Hexagonal KGaGeO4 from first principles

This crystal was derived from KAlSiO4 (P63) by replacing Al by Ga, then replacing Si by Ge.

How was it computed?
The geometry is from PBEsol (VASP, 520 eV cutoff) under symmetry constraints. Single-point runs followed with the hybrid HSE06@PBE (GPAW). Values from the machine-learned potential MACE-MPA-0+D3(BJ) follow a separate relaxation.

Computing times, on virtual CPUs of a shared Intel Xeon server
Method | k-points | One run
PBEsol (VASP) | 5×5×3 | not given
r2SCAN (GPAW) | 5×5×3 | 8.8 min on 2 CPUs
HSE06@PBE (GPAW) | 3×3×2 | 2.5 min on 4 CPUs
MACE-MPA-0+D3(BJ) | n/a | under 1 s on 1 CPU
One run is the wall time to compute the 14-atom cell from scratch, at fixed geometry with those k-points, plus any analysis of its bands, orbitals and charges, which differs between methods.

A machine-learned potential finds that this structure, once disturbed, distorts and gains at least 17 meV per atom.

What does the calculation predict?
Band gap (eV): PBEsol gives 3.18, HSE06@PBE gives 5.01
Formation energy (eV/atom): PBEsol gives −1.909, MACE-MPA-0+D3(BJ) gives −2.044
Volume per atom (Å³): PBEsol gives 15.82, MACE-MPA-0+D3(BJ) gives 16.20
Harmonic-mean electron mass (m_e): PBEsol gives 0.395
Long-wavelength refractive index: PBEsol gives 1.71

In PBEsol the gap is indirect; the valence edge is mainly O p.

What is known of its stability?
At 0 K, PBEsol finds it unstable, with imaginary vibration at the zone centre (down to 72i cm⁻¹).

Where are the atoms?
The crystal is hexagonal (P63). Its primitive cell in extended XYZ format, in Å:
14
Lattice="5.2731 0 0 -2.6365 4.5666 0 0 0 9.1984" pbc="T T T"
O 3.512 2.951 9.124
O -0.8 4.517 4.525
O 1.675 3.001 4.525
O 0.961 1.566 9.124
O 3.437 0.05 9.124
O -0.875 1.615 4.525
O 2.637 1.522 6.854
O 0 3.044 2.255
Ga 0 3.044 0.432
Ga 2.637 1.522 5.031
Ge 2.637 1.522 8.593
Ge 0 3.044 3.994
K 0 0 6.794
K 0 0 2.194